Monoclinic Ag2S3Mo3O16 from first principles

Ag2S3Mo3O16 was modelled from Ag2Te3Mo3O16 (C2) by replacing Te by S.

r2SCAN: meta-GGA DFT (our DFT code), gave the structure
G0W0@r2SCAN: many-body GW (VASP), at the r2SCAN geometry

Computing times, on virtual CPUs of a shared AMD EPYC server
Method | k-points | One run
r2SCAN (our DFT code) | 5×5×6 | 5.4 min on 2 CPUs
r2SCAN (VASP) | 5×5×6 | not given
r2SCAN (our DFT code, second run) | 5×5×6 | 2.1 min on 6 CPUs
HSE06 (our DFT code) | 3×3×3 | 2 min on 2 CPUs
G0W0@r2SCAN (VASP) | 2×2×2 | not given
One run is the wall time to compute the 24-atom cell from scratch, at fixed geometry with those k-points, plus any analysis of its bands, orbitals and charges, which differs between methods.

A machine-learned potential finds that this structure, once disturbed, distorts and gains at least 16 meV per atom. The G0W0@r2SCAN gap is rough, as its basis and k-mesh aren't fully converged. The formation energy's elemental references include the S8 molecule.

data_Ag2S3Mo3O16
_symmetry_space_group_name_H-M 'C2'
_symmetry_Int_Tables_number 5
_cell_length_a 10.098
_cell_length_b 11.715
_cell_length_c 7.295
_cell_angle_alpha 90
_cell_angle_beta 128.16
_cell_angle_gamma 90
loop_
_atom_site_label
_atom_site_fract_x
_atom_site_fract_y
_atom_site_fract_z
O1 0.4634 0.1876 0.1608
O2 0.0466 0.4414 0.8582
O3 0.0686 0.2276 0.3693
O4 0.4038 0.3911 0.1692
O5 0.3542 0.3139 0.4425
O6 0.2687 0.0842 0.3517
O7 0.2193 0.5779 0.2636
O8 0.2032 0.8115 0.1949
Mo1 0 0.5279 0
Mo2 0.2699 0.1813 0.5311
Ag1 0 0.0056 0
Ag2 0 0.4188 0.5
S1 0 0.8864 0.5
S2 0.3158 0.2788 0.0202

Property | Method and value
Band gap (eV) | r2SCAN gives 2.25, G0W0@r2SCAN gives 4.14
Formation energy (eV/atom) | r2SCAN gives −1.422
Volume per atom (Å³) | r2SCAN gives 14.14

In r2SCAN the gap is nearly direct; the valence edge is mainly O p and Ag d; the conduction edge is mainly Mo d and O p. The machine-learned potential SevenNet-l3i5 has no result, as it relaxes the crystal to another structure.